Tetragonal Ba4ZnO5 from first principles

Ba4ZnO5 was built from Ca4ZnO5 (I4) by replacing Ca by Ba.

Structure relaxed by HSE06 in the program VASP. Relaxed separately: r2SCAN (VASP), the machine-learned potential MACE-MPA-0 and PBEsol (GPAW).

Computing times, on virtual CPUs of a shared AMD EPYC server
Method | k-points | One run
HSE06 (VASP) | 3×3×3 | not given
PBEsol (GPAW) | 7×7×7 | 3.5 min on 8 CPUs
r2SCAN (VASP) | 7×7×7 | not given
mBJ (VASP) | 7×7×7 | not given
MACE-MPA-0 | n/a | under 1 s on 1 CPU
One run is the wall time to compute the 10-atom cell from scratch, at fixed geometry with those k-points, plus any analysis of its bands, orbitals and charges, which differs between methods. Semilocal runs correct the energies, forces and stresses of HSE06 (VASP) for a coarse k-mesh, and a single run's time leaves them out.

A machine-learned potential finds that this structure, once disturbed, distorts and gains at least 77 meV per atom. The HSE06 k-mesh is coarse, which can put its gap about 0.05 eV off.

The crystal is tetragonal (I4). Its primitive cell in POSCAR format:
Ba4ZnO5
1.0
-4.0589 4.0589 -2.9124
4.0589 -4.0589 -2.9124
-4.0589 -4.0589 2.9124
O Ba Zn
5 4 1
Direct
0.8941 0.8941 0
0.5616 0.7464 0.3548
0.2068 0.5616 0.8152
0.3915 0.2068 0.6452
0.7464 0.3915 0.1848
0.1411 0.3259 0.4042
0.7369 0.1411 0.8151
0.9217 0.7369 0.5958
0.3259 0.9217 0.1849
0.5588 0.5588 0

Ba has 6 O at 2.55 to 3.24 Å; Zn has 5 O at 1.95 to 2.35 Å.

Property | HSE06 | r2SCAN | MACE-MPA-0 | PBEsol
Band gap (eV) | 3.78 | 2.91 | n/a | 2.32
Formation energy (eV/atom) | −2.261 | −2.438 | −2.265 | −2.190
Volume per atom (Å³) | 19.19 | 19.16 | 19.99 | 19.01
Harmonic-mean electron mass (m_e) | n/a | 0.424 | n/a | n/a
Harmonic-mean hole mass (m_e) | n/a | 1.56 | n/a | n/a

In HSE06 the gap is direct; the valence edge is mainly O p.

At 0 K, MACE-MPA-0 finds it unstable, with imaginary vibration at the zone centre (down to 145i cm⁻¹).